Relaxed structures: InTlBi2

In InTlBi2, every In atom was replaced by Al or Au. Each began in the structure of InTlBi2, and the atoms and the lattice relaxed within its symmetry.

InTlBi2 (I-42d), relaxed in HSEsol:
{"group": "I-42d", "cell": {"a": 6.726, "c": 13.469}, "sites": [["Bi", "8d", 0.2441, 0.75, 0.125], ["In", "4a", 0, 0, 0], ["Tl", "4b", 0, 0, 0.5]]}

AlTlBi2 (I-42d), relaxed in PBEsol:
{"group": "I-42d", "cell": {"a": 6.603, "c": 13.168}, "sites": [["Al", "4a", 0, 0, 0], ["Bi", "8d", 0.2229, 0.75, 0.125], ["Tl", "4b", 0, 0, 0.5]]}

AlTlBi2 (I-42d), relaxed in r2SCAN+SOC:
{"group": "I-42d", "cell": {"a": 6.67, "c": 13.219}, "sites": [["Al", "4a", 0, 0, 0], ["Bi", "8d", 0.2217, 0.75, 0.125], ["Tl", "4b", 0, 0, 0.5]]}

AlTlBi2 (I-42d), relaxed in HSEsol:
{"group": "I-42d", "cell": {"a": 6.542, "c": 13.058}, "sites": [["Al", "4a", 0, 0, 0], ["Bi", "8d", 0.2245, 0.75, 0.125], ["Tl", "4b", 0, 0, 0.5]]}

AlTlBi2 (I-42d), relaxed in HSE06:
{"group": "I-42d", "cell": {"a": 6.617, "c": 13.19}, "sites": [["Al", "4a", 0, 0, 0], ["Bi", "8d", 0.2229, 0.75, 0.125], ["Tl", "4b", 0, 0, 0.5]]}
